Relaxed structures: Ca3Ag2Zn

In Ca3Ag2Zn, a fraction x of the Ca atoms was replaced by Sr. Every composition used one cell of 12 atoms with 6 of these sites, and the atoms and the lattice relaxed.

Ca3Ag2Zn (P2/m), relaxed in r2SCAN:
{"group": "P2/m", "cell": {"a": 5.193, "b": 3.641, "c": 8.284, "beta": 108.08}, "sites": [["Ag", "2n", 0.166, 0.5, 0.3329], ["Ca", "1a", 0, 0, 0], ["Ca", "2m", 0.3344, 0, 0.6685], ["Zn", "1e", 0.5, 0.5, 0]]}

Ca3Ag2Zn (P2/m), relaxed in PBEsol:
{"group": "P2/m", "cell": {"a": 5.124, "b": 3.612, "c": 8.164, "beta": 108.03}, "sites": [["Ag", "2n", 0.1661, 0.5, 0.3329], ["Ca", "1a", 0, 0, 0], ["Ca", "2m", 0.3341, 0, 0.6679], ["Zn", "1e", 0.5, 0.5, 0]]}

Ca3Ag2Zn (P2/m), relaxed in r2SCAN+D3(BJ):
{"group": "P2/m", "cell": {"a": 5.142, "b": 3.6, "c": 8.211, "beta": 108.08}, "sites": [["Ag", "2n", 0.1662, 0.5, 0.3332], ["Ca", "1a", 0, 0, 0], ["Ca", "2m", 0.3345, 0, 0.6688], ["Zn", "1e", 0.5, 0.5, 0]]}

Ca3Ag2Zn (P2/m), relaxed in HSE12:
{"group": "P2/m", "cell": {"a": 5.303, "b": 3.701, "c": 8.416, "beta": 107.97}, "sites": [["Ag", "2n", 0.1646, 0.5, 0.3315], ["Ca", "1a", 0, 0, 0], ["Ca", "2m", 0.3342, 0, 0.6678], ["Zn", "1e", 0.5, 0.5, 0]]}

Ca3Ag2Zn (P2/m), relaxed in HSE06:
{"group": "P2/m", "cell": {"a": 5.276, "b": 3.706, "c": 8.401, "beta": 107.9}, "sites": [["Ag", "2n", 0.165, 0.5, 0.3316], ["Ca", "1a", 0, 0, 0], ["Ca", "2m", 0.334, 0, 0.6676], ["Zn", "1e", 0.5, 0.5, 0]]}

SrCa2Ag2Zn (C2/m), relaxed in PBEsol:
{"group": "C2/m", "cell": {"a": 10.443, "b": 7.394, "c": 8.324, "beta": 108.49}, "sites": [["Ag", "8j", 0.0802, 0.2402, 0.3232], ["Ca", "2a", 0, 0, 0], ["Ca", "2b", 0, 0.5, 0], ["Ca", "4i", 0.1682, 0, 0.6693], ["Sr", "4i", 0.1649, 0.5, 0.6653], ["Zn", "4e", 0.25, 0.25, 0]]}

SrCa2Ag2Zn (C2/m), relaxed in r2SCAN+D3(BJ):
{"group": "C2/m", "cell": {"a": 10.494, "b": 7.377, "c": 8.37, "beta": 108.37}, "sites": [["Ag", "8j", 0.0809, 0.2408, 0.3236], ["Ca", "2a", 0, 0, 0], ["Ca", "2b", 0, 0.5, 0], ["Ca", "4i", 0.1681, 0, 0.6707], ["Sr", "4i", 0.1651, 0.5, 0.6658], ["Zn", "4e", 0.25, 0.25, 0]]}

SrCa2Ag2Zn (C2/m), relaxed in HSE12:
{"group": "C2/m", "cell": {"a": 10.776, "b": 7.595, "c": 8.619, "beta": 108.83}, "sites": [["Ag", "8j", 0.0804, 0.2438, 0.3222], ["Ca", "2a", 0, 0, 0], ["Ca", "2b", 0, 0.5, 0], ["Ca", "4i", 0.1666, 0, 0.6699], ["Sr", "4i", 0.1666, 0.5, 0.6653], ["Zn", "4e", 0.25, 0.25, 0]]}

Sr3Ca3Ag4Zn2 (C2/m), relaxed in PBEsol:
{"group": "C2/m", "cell": {"a": 10.518, "b": 7.491, "c": 8.396, "beta": 108.81}, "sites": [["Ag", "8j", 0.0831, 0.2504, 0.3322], ["Ca", "2b", 0, 0.5, 0], ["Ca", "4i", 0.1669, 0, 0.6682], ["Sr", "2a", 0, 0, 0], ["Sr", "4i", 0.167, 0.5, 0.6672], ["Zn", "4e", 0.25, 0.25, 0]]}

Sr3Ca3Ag4Zn2 (C2/m), relaxed in r2SCAN+D3(BJ):
{"group": "C2/m", "cell": {"a": 10.565, "b": 7.494, "c": 8.436, "beta": 108.65}, "sites": [["Ag", "8j", 0.0831, 0.2498, 0.3328], ["Ca", "2b", 0, 0.5, 0], ["Ca", "4i", 0.1674, 0, 0.67], ["Sr", "2a", 0, 0, 0], ["Sr", "4i", 0.1672, 0.5, 0.6679], ["Zn", "4e", 0.25, 0.25, 0]]}

Sr3Ca3Ag4Zn2 (C2/m), relaxed in HSE12:
{"group": "C2/m", "cell": {"a": 10.828, "b": 7.701, "c": 8.705, "beta": 108.89}, "sites": [["Ag", "8j", 0.0834, 0.2497, 0.3321], ["Ca", "2b", 0, 0.5, 0], ["Ca", "4i", 0.1671, 0, 0.669], ["Sr", "2a", 0, 0, 0], ["Sr", "4i", 0.1668, 0.5, 0.6673], ["Zn", "4e", 0.25, 0.25, 0]]}

Sr3Ca3Ag4Zn2 (C2/m), relaxed in HSE06:
{"group": "C2/m", "cell": {"a": 10.822, "b": 7.695, "c": 8.683, "beta": 108.87}, "sites": [["Ag", "8j", 0.0832, 0.2498, 0.3319], ["Ca", "2b", 0, 0.5, 0], ["Ca", "4i", 0.167, 0, 0.6688], ["Sr", "2a", 0, 0, 0], ["Sr", "4i", 0.1668, 0.5, 0.6671], ["Zn", "4e", 0.25, 0.25, 0]]}

Sr5CaAg4Zn2 (C2/m), relaxed in PBEsol:
{"group": "C2/m", "cell": {"a": 10.729, "b": 7.583, "c": 8.556, "beta": 108.48}, "sites": [["Ag", "8j", 0.0803, 0.2631, 0.3218], ["Ca", "2b", 0, 0.5, 0], ["Sr", "2a", 0, 0, 0], ["Sr", "4i", 0.1643, 0, 0.6664], ["Sr", "4i", 0.1695, 0.5, 0.668], ["Zn", "4e", 0.25, 0.25, 0]]}

Sr5CaAg4Zn2 (C2/m), relaxed in r2SCAN+D3(BJ):
{"group": "C2/m", "cell": {"a": 10.782, "b": 7.595, "c": 8.613, "beta": 108.41}, "sites": [["Ag", "8j", 0.0808, 0.2619, 0.3226], ["Ca", "2b", 0, 0.5, 0], ["Sr", "2a", 0, 0, 0], ["Sr", "4i", 0.1648, 0, 0.6675], ["Sr", "4i", 0.1692, 0.5, 0.6692], ["Zn", "4e", 0.25, 0.25, 0]]}

Sr5CaAg4Zn2 (C2/m), relaxed in HSE12:
{"group": "C2/m", "cell": {"a": 11.032, "b": 7.848, "c": 8.85, "beta": 108.59}, "sites": [["Ag", "8j", 0.0807, 0.2588, 0.3225], ["Ca", "2b", 0, 0.5, 0], ["Sr", "2a", 0, 0, 0], ["Sr", "4i", 0.1663, 0, 0.6674], ["Sr", "4i", 0.1678, 0.5, 0.669], ["Zn", "4e", 0.25, 0.25, 0]]}

Sr3Ag2Zn (P2/m), relaxed in r2SCAN:
{"group": "P2/m", "cell": {"a": 5.491, "b": 3.878, "c": 8.745, "beta": 108.1}, "sites": [["Ag", "2n", 0.1654, 0.5, 0.3315], ["Sr", "1a", 0, 0, 0], ["Sr", "2m", 0.3342, 0, 0.6682], ["Zn", "1e", 0.5, 0.5, 0]]}

Sr3Ag2Zn (P2/m), relaxed in PBEsol:
{"group": "P2/m", "cell": {"a": 5.41, "b": 3.826, "c": 8.602, "beta": 108.11}, "sites": [["Ag", "2n", 0.1652, 0.5, 0.331], ["Sr", "1a", 0, 0, 0], ["Sr", "2m", 0.3337, 0, 0.6672], ["Zn", "1e", 0.5, 0.5, 0]]}

Sr3Ag2Zn (P2/m), relaxed in r2SCAN+D3(BJ):
{"group": "P2/m", "cell": {"a": 5.44, "b": 3.835, "c": 8.666, "beta": 108.09}, "sites": [["Ag", "2n", 0.1654, 0.5, 0.3317], ["Sr", "1a", 0, 0, 0], ["Sr", "2m", 0.3344, 0, 0.6685], ["Zn", "1e", 0.5, 0.5, 0]]}

Sr3Ag2Zn (P2/m), relaxed in HSE12:
{"group": "P2/m", "cell": {"a": 5.561, "b": 3.966, "c": 8.876, "beta": 107.85}, "sites": [["Ag", "2n", 0.1655, 0.5, 0.3314], ["Sr", "1a", 0, 0, 0], ["Sr", "2m", 0.3342, 0, 0.6683], ["Zn", "1e", 0.5, 0.5, 0]]}
